Relaxed structures: NiCu2Zn

Biaxial strain was applied to NiCu2Zn in the (001) plane. Positive strain is tensile. The atoms and the rest of the lattice relaxed, so that the only stress is the imposed one.

NiCu2Zn (P4/mmm), -1.6% biaxial strain in the (001) plane, relaxed in PBEsol (VASP):
{"group": "P4/mmm", "cell": {"a": 3.484, "c": 3.714}, "sites": [["Cu", "2e", 0, 0.5, 0.5], ["Ni", "1a", 0, 0, 0], ["Zn", "1c", 0.5, 0.5, 0]]}

NiCu2Zn (P4/mmm), -0.8% biaxial strain in the (001) plane, relaxed in PBEsol (VASP):
{"group": "P4/mmm", "cell": {"a": 3.513, "c": 3.682}, "sites": [["Cu", "2e", 0, 0.5, 0.5], ["Ni", "1a", 0, 0, 0], ["Zn", "1c", 0.5, 0.5, 0]]}

NiCu2Zn (P4/mmm), +0.8% biaxial strain in the (001) plane, relaxed in PBEsol (VASP):
{"group": "P4/mmm", "cell": {"a": 3.569, "c": 3.612}, "sites": [["Cu", "2e", 0, 0.5, 0.5], ["Ni", "1a", 0, 0, 0], ["Zn", "1c", 0.5, 0.5, 0]]}

NiCu2Zn (P4/mmm), +1.6% biaxial strain in the (001) plane, relaxed in PBEsol (VASP):
{"group": "P4/mmm", "cell": {"a": 3.598, "c": 3.575}, "sites": [["Cu", "2e", 0, 0.5, 0.5], ["Ni", "1a", 0, 0, 0], ["Zn", "1c", 0.5, 0.5, 0]]}

NiCu2Zn (P4/mmm), +1.6% biaxial strain in the (001) plane, other dimensions held, relaxed in PBEsol (VASP):
{"group": "P4/mmm", "cell": {"a": 3.598, "c": 3.647}, "sites": [["Cu", "2e", 0, 0.5, 0.5], ["Ni", "1a", 0, 0, 0], ["Zn", "1c", 0.5, 0.5, 0]]}
